Crystal record: Na2Mn3TaO8 (P63mc)

The starting structure is that of Li2Cr3NbO8 (P63mc), with Cr replaced by Mn, Li replaced by Na, and Nb replaced by Ta.

VASP relaxed the atoms and the lattice in PBE+U, with PBE PAW potentials (O, Na_pv, Mn_pv, Ta_pv), a 520 eV cutoff, Gaussian smearing of 0.05 eV, U = 3.9 eV on Mn d and 4×4×2 k-points along the computed cell's own vectors. r2SCAN was run once at that geometry, with no U, from the same starting spins. The spins are collinear and spin–orbit coupling is left out, so no moment has an orbital part. An atom's moment is the part within a sphere round it, so the atoms' moments needn't add up to the cell's. In a test, such moments on V to Ni lay typically 0.2 to 0.4 μB from measured ordered moments. In a test, a search of spin orders like the one below ended with antiparallel spins for three in four known antiferromagnets, and with parallel ones for seven in eight ferromagnets.

Computing times, on virtual CPUs of a shared Intel Xeon server
Method | k-points | Work | Runs | Total CPU time
PBE+U (VASP) | 4×4×2 | 1 cell of 28 atoms, relaxed | 5 | 2.2 h
r2SCAN (VASP) | 4×4×2 | 1 cell of 28 atoms, fixed geometry | 1 | 35 min
A total includes any relaxation, mostly from another method's geometry, and further runs for band edges, spin states, other properties or references, whose cells and meshes can differ.

A machine-learned potential finds that the relaxed structure, once disturbed, distorts and gains about 69 meV per atom or more. In a metal, r2SCAN tends to overstate moments. The PBE+U formation energy is against the pure elements, each relaxed by the same method but with no U on Mn. It includes the fitted corrections of Wang et al. (2021) that the Materials Project uses: −0.687 eV for each O and −1.668 eV for each Mn. In a test on known compounds, such values lay typically 0.05 eV per atom from measured enthalpies, and over 0.18 in one case of ten. It doesn't show whether the crystal is stable against other compounds.

The crystal is hexagonal, P63mc (No. 186), with a = 6.167 Å, c = 10.153 Å. These and the sites are of the conventional cell, and the computed one has 28 atoms.

Element | Site | Position | Spin moment in PBE+U (μB) | Spin moment in r2SCAN (μB)
O | 6c | 0.3536, 0.1768, 0.0944 | −0.01 | 0.02
O | 6c | 0.0530, 0.5265, 0.3482 | 0.03 | 0.06
O | 2b | 1/3, 2/3, 0.1290 | −0.17 | −0.10
O | 2a | 0, 0, 0.2788 | −0.10 | −0.05
Na | 2b | 2/3, 1/3, 0.4034 | 0.00 | 0.00
Na | 2a | 0, 0, 0.4823 | 0.00 | 0.00
Mn | 6c | 0.1713, 0.3427, 0.2140 | 3.93 | 3.81
Ta | 2b | 1/3, 2/3, 0.4907 | 0.07 | 0.09

Property | Method and value
Net spin moment of the 28-atom cell | PBE+U gives 24.00 μB, r2SCAN gives 24.00 μB
Formation energy | PBE+U gives −2.275 eV/atom
Volume | PBE+U gives 11.94 Å³ per atom

In PBE+U the state given has parallel spins, and no gap or one of under 0.1 eV. Its spins started with sizes of 5 μB on Mn. The crystal was first relaxed from a start with parallel spins, and two other patterns of signs were then tried at that geometry. The first state is the one given. The nearest other had antiparallel spins that cancel, and lay 5 meV per atom of Mn above it. So small a difference leaves the true order open. The relaxation kept the symmetry of the atoms and their starting spins. Any distortions of under 0.02 Å were then averaged out.